Relaxed structures: Al2Se3

Films of Al2Se3 with (010) faces were cut to different thicknesses. Each has the bulk's composition, and bare surfaces. The in-plane lattice was held at the bulk's, and all atoms relaxed.

Al2Se3 (Cc), relaxed in r2SCAN (VASP):
{"group": "Cc", "cell": {"a": 11.811, "b": 6.772, "c": 7.387, "beta": 121.08}, "sites": [["Al", "4a", 0.2994, 0.4341, 0.8829], ["Al", "4a", 0.4583, 0.0965, 0.3709], ["Se", "4a", 0.0017, 0.0885, 0.0115], ["Se", "4a", 0.1622, 0.4111, 0.4982], ["Se", "4a", 0.3285, 0.0858, 0.9866]]}

The (010) surface of Al2Se3 (Cc), 6.7 Å film, relaxed in r2SCAN (VASP):
20
Lattice="10.1974 0.0218 0 -0.9508 7.3254 0 0 0 17.7087" pbc="T T F"
Se 8.216 2.973 6.787
Se 7.741 6.636 6.787
Se 4.88 2.853 7.165
Se 4.404 6.516 7.165
Al 6.833 1.134 7.535
Al 6.358 4.797 7.535
Se 1.647 1.21 7.699
Se 1.172 4.873 7.699
Al -0.06 2.866 8.153
Al -0.535 6.529 8.153
Al 5.039 2.877 9.556
Al 4.564 6.539 9.556
Se 6.746 1.221 10.01
Se 6.271 4.884 10.01
Al 1.735 1.123 10.173
Al 1.259 4.786 10.173
Se -0.219 2.843 10.543
Se -0.695 6.505 10.543
Se 3.118 2.962 10.921
Se 2.642 6.625 10.921

The (010) surface of Al2Se3 (Cc), 6.7 Å film, relaxed in PBEsol (VASP):
20
Lattice="10.085 0.0024 0 -0.9541 7.264 0 0 0 17.7087" pbc="T T F"
Se 8.115 2.955 6.746
Se 7.638 6.587 6.746
Se 4.782 2.801 7.166
Se 4.305 6.433 7.166
Al 6.754 1.107 7.531
Al 6.276 4.739 7.531
Se 1.673 1.203 7.7
Se 1.196 4.835 7.7
Al -0.065 2.835 8.149
Al -0.542 6.467 8.149
Al 4.977 2.836 9.559
Al 4.5 6.468 9.559
Se 6.716 1.204 10.009
Se 6.239 4.836 10.009
Al 1.711 1.106 10.178
Al 1.234 4.738 10.178
Se -0.26 2.799 10.542
Se -0.737 6.431 10.542
Se 3.073 2.954 10.962
Se 2.596 6.586 10.962

The (010) surface of Al2Se3 (Cc), 10.0 Å film, relaxed in r2SCAN (VASP):
30
Lattice="10.1974 0.0218 0 -0.9508 7.3254 0 0 0 21.0584" pbc="T T F"
Se 0.978 4.741 6.252
Se 4.642 6.568 6.359
Se 8.01 2.768 6.524
Al 6.194 4.867 7.019
Al 6.721 0.976 7.51
Al -0.007 3.018 7.51
Se 4.748 3.026 7.603
Se 1.52 1.046 7.825
Al -0.238 5.997 7.767
Se 7.664 6.467 7.919
Se -0.379 4.206 9.641
Se 2.72 6.308 9.842
Al 5.198 3.04 9.914
Se 6.751 1.223 10.048
Al 2.077 0.824 10.149
Al 1.602 4.487 10.909
Se 6.276 4.886 11.01
Al 4.723 6.703 11.144
Se 3.196 2.645 11.216
Se 0.097 0.544 11.418
Se 8.139 2.805 13.14
Se 1.044 4.708 13.233
Al 0.237 2.334 13.291
Al 6.246 4.639 13.548
Al -0.482 6.68 13.548
Se 4.273 6.689 13.455
Al 6.67 1.204 14.04
Se 7.534 6.431 14.534
Se 5.117 2.905 14.699
Se 1.454 1.078 14.806

The (010) surface of Al2Se3 (Cc), 10.0 Å film, relaxed in PBEsol (VASP):
30
Lattice="10.085 0.0024 0 -0.9541 7.264 0 0 0 21.0584" pbc="T T F"
Se 1.006 4.719 6.308
Se 4.555 6.436 6.435
Se 7.883 2.761 6.537
Al 6.172 4.767 7.089
Al 6.553 0.99 7.559
Se 4.641 2.938 7.642
Al -0.012 3.003 7.556
Se 1.547 1.067 7.812
Al -0.23 5.954 7.84
Se 7.567 6.443 8.004
Se -0.434 4.147 9.696
Se 2.69 6.226 9.737
Al 5.131 3.001 9.959
Al 2.063 0.812 10.147
Se 6.741 1.229 10.083
Al 1.586 4.444 10.911
Se 6.264 4.861 10.975
Al 4.654 6.633 11.1
Se 3.167 2.594 11.322
Se 0.043 0.515 11.362
Se 8.044 2.811 13.054
Al 0.248 2.322 13.218
Se 1.07 4.699 13.246
Se 4.164 6.57 13.416
Al 6.076 4.622 13.5
Al -0.489 6.636 13.502
Al 6.649 1.135 13.97
Se 7.406 6.393 14.522
Se 5.032 2.804 14.623
Se 1.483 1.087 14.75

The (010) surface of Al2Se3 (Cc), 13.4 Å film, relaxed in r2SCAN (VASP):
40
Lattice="10.1974 0.0218 0 -0.9508 7.3254 0 0 0 24.4081" pbc="T T F"
Se 5.349 6.498 5.549
Se 0.85 4.718 6.195
Se 7.958 2.707 6.442
Al 6.293 4.754 6.88
Al 7.131 0.58 7.218
Al -0.04 2.964 7.482
Se 4.394 3.677 7.721
Se 1.483 0.988 7.762
Al -0.27 5.946 7.798
Se 7.614 6.244 8.25
Se -0.417 4.088 9.617
Se 6.575 1.21 9.665
Al 5.057 3.068 9.828
Se 2.651 6.259 9.911
Al 1.984 0.762 10.126
Al 1.526 4.398 10.931
Se 6.134 4.866 11.146
Al 4.702 6.832 11.09
Se -0.009 0.284 11.208
Se 3.102 2.582 11.213
Se 5.09 0.295 13.2
Se 8.201 2.593 13.195
Se 1.035 4.855 13.263
Al -0.397 6.821 13.318
Al 6.625 4.409 13.477
Al 7.083 0.773 14.282
Se 7.749 6.269 14.497
Al -0.041 3.057 14.58
Se 1.476 1.199 14.743
Se 4.682 4.099 14.792
Se 2.516 6.233 16.158
Se 6.581 0.999 16.646
Al 4.829 5.957 16.61
Se 9.493 3.688 16.687
Al 5.059 2.975 16.926
Al 2.033 0.569 17.19
Al 1.194 4.743 17.528
Se 2.859 2.696 17.966
Se 5.949 4.729 18.213
Se 0.25 6.487 18.859

The (010) surface of Al2Se3 (Cc), 13.4 Å film, relaxed in PBEsol (VASP):
40
Lattice="10.085 0.0024 0 -0.9541 7.264 0 0 0 24.4081" pbc="T T F"
Se 5.278 6.407 5.551
Se 0.885 4.692 6.267
Se 7.859 2.687 6.419
Al 6.216 4.68 6.92
Al 7.03 0.565 7.234
Al -0.049 2.938 7.531
Se 4.276 3.63 7.748
Se 1.504 0.998 7.783
Al -0.259 5.895 7.886
Se 7.5 6.187 8.324
Se 6.55 1.22 9.686
Se -0.487 4.029 9.674
Se 2.618 6.18 9.843
Al 4.984 3.043 9.857
Al 1.963 0.751 10.157
Al 1.496 4.349 10.94
Se 6.117 4.842 11.128
Al 4.635 6.773 11.087
Se 10.023 0.256 11.196
Se 3.081 2.54 11.313
Se 8.123 2.541 13.095
Se 4.98 0.255 13.212
Se 1.074 4.841 13.28
Al -0.407 6.772 13.321
Al 6.539 4.35 13.468
Al 7.005 0.752 14.251
Al -0.059 3.041 14.551
Se 7.661 6.181 14.565
Se 1.507 1.219 14.722
Se 4.555 4.03 14.735
Se 2.457 6.186 16.084
Al 4.784 5.896 16.523
Se 6.546 0.999 16.625
Se 9.319 3.631 16.66
Al 4.994 2.939 16.877
Al 1.987 0.564 17.174
Al 1.173 4.678 17.488
Se 2.817 2.685 17.989
Se 5.928 4.693 18.141
Se 0.236 6.406 18.857
